Trigonal SnGe3Si3 from first principles

The starting structure is that of Ge (Fd-3m), with 3/7 of the Ge replaced by Si and 1/7 of the Ge replaced by Sn in one ordered arrangement.

Structure relaxed by PBEsol in our DFT code. Relaxed separately: the machine-learned potential MACE-MPA-0 and r2SCAN (our DFT code).

Computing times, on virtual CPUs of a shared AMD EPYC server
Method | k-points | One run
PBEsol (our DFT code) | 7×7×7 | 2.1 min on 1 CPU
r2SCAN (our DFT code) | 7×7×7 | 78 s on 1 CPU
HSE06 (our DFT code) | 3×3×3 | 61 s on 2 CPUs
HSE06 (VASP) | 3×3×3 | not given
MACE-MPA-0 | n/a | under 1 s on 1 CPU
One run is the wall time to compute the 14-atom cell from scratch, at fixed geometry with those k-points, plus any analysis of its bands, orbitals and charges, which differs between methods. Semilocal runs correct the energies, forces and stresses of HSE06 (our DFT code) and HSE06 (VASP) for a coarse k-mesh, and a single run's time leaves them out.

The hardness isn't simulated, but is estimated as 0.151 times the shear modulus, by Teter's empirical rule. In tests on known covalent crystals, that was typically within 20% of the measured hardness, and at times 50% off. It leaves out the hardening of real samples by alloying, dopants and other defects.

Property | Method and value
Formation energy (eV/atom) | PBEsol gives 0.071, MACE-MPA-0 gives 0.069, r2SCAN gives 0.076
Bulk modulus (GPa) | PBEsol gives 70, MACE-MPA-0 gives 69, r2SCAN gives 74
Vickers hardness estimate (GPa) | PBEsol gives 6.6, MACE-MPA-0 gives 5.0, r2SCAN gives 7.7
Shear modulus (GPa) | PBEsol gives 44, MACE-MPA-0 gives 33, r2SCAN gives 51

At 0 K, PBEsol finds no imaginary vibration at the zone centre. In PBEsol it is unstable against its elements.

data_SnGe3Si3
_symmetry_space_group_name_H-M 'R3m'
_symmetry_Int_Tables_number 160
_cell_length_a 4.022
_cell_length_b 4.022
_cell_length_c 69.05
_cell_angle_alpha 90
_cell_angle_beta 90
_cell_angle_gamma 120
loop_
_atom_site_label
_atom_site_fract_x
_atom_site_fract_y
_atom_site_fract_z
Si1 0 0 0.0034
Si2 0 0 0.3942
Si3 0 0 0.1065
Si4 0 0 0.1405
Si5 0 0 0.8529
Si6 0 0 0.9695
Ge1 0 0 0.681
Ge2 0 0 0.7167
Ge3 0 0 0.429
Ge4 0 0 0.8181
Ge5 0 0 0.5304
Ge6 0 0 0.2507
Sn1 0 0 0.5687
Sn2 0 0 0.2886